Relaxed structures: YOCl

In YOCl, one O atom in 8 was replaced by N or F. All runs used one cell of 24 atoms, in which the atoms and the lattice relaxed.

N substituting for O in YOCl (P4/nmm), 1 in 8, spin-polarized, relaxed in r2SCAN (VASP):
{"group": "I-4m2", "cell": {"a": 7.89, "c": 13.128}, "sites": [["Cl", "8i", 0, 0.2471, 0.1859], ["Cl", "8i", 0, 0.2513, 0.6866], ["N", "2a", 0, 0, 0], ["O", "2b", 0, 0, 0.5], ["O", "4f", 0, 0.5, 0.0036], ["O", "8g", 0.2464, 0.2464, 0.5], ["Y", "8i", 0, 0.2466, 0.4151], ["Y", "8i", 0, 0.2572, 0.9189]]}

N substituting for O in YOCl (P4/nmm), 1 in 8, spin-polarized, relaxed in PBEsol (Quantum ESPRESSO):
{"group": "I-4m2", "cell": {"a": 7.823, "c": 12.935}, "sites": [["Cl", "8i", 0, 0.2486, 0.1864], ["Cl", "8i", 0, 0.2499, 0.688], ["N", "2a", 0, 0, 0], ["O", "2b", 0, 0, 0.5], ["O", "4f", 0, 0.5, 0.0034], ["O", "8g", 0.2465, 0.2465, 0.5], ["Y", "8i", 0, 0.2467, 0.4143], ["Y", "8i", 0, 0.256, 0.918]]}

F substituting for O in YOCl (P4/nmm), 1 in 8, relaxed in r2SCAN (VASP):
{"group": "I-4m2", "cell": {"a": 7.746, "c": 13.437}, "sites": [["Cl", "8i", 0, 0.2459, 0.1843], ["Cl", "8i", 0, 0.2495, 0.6842], ["F", "2a", 0, 0, 0], ["O", "2b", 0, 0, 0.5], ["O", "4f", 0, 0.5, 0.0004], ["O", "8g", 0.2467, 0.2467, 0], ["Y", "8i", 0, 0.2494, 0.4154], ["Y", "8i", 0, 0.2645, 0.9096]]}

F substituting for O in YOCl (P4/nmm), 1 in 8, relaxed in PBEsol (Quantum ESPRESSO):
{"group": "I-4m2", "cell": {"a": 7.683, "c": 13.2}, "sites": [["Cl", "8i", 0, 0.2454, 0.1859], ["Cl", "8i", 0, 0.2503, 0.6851], ["F", "2a", 0, 0, 0], ["O", "2b", 0, 0, 0.5], ["O", "4f", 0, 0.5, 0.0007], ["O", "8g", 0.2467, 0.2467, 0], ["Y", "8i", 0, 0.2492, 0.414], ["Y", "8i", 0, 0.2644, 0.9085]]}
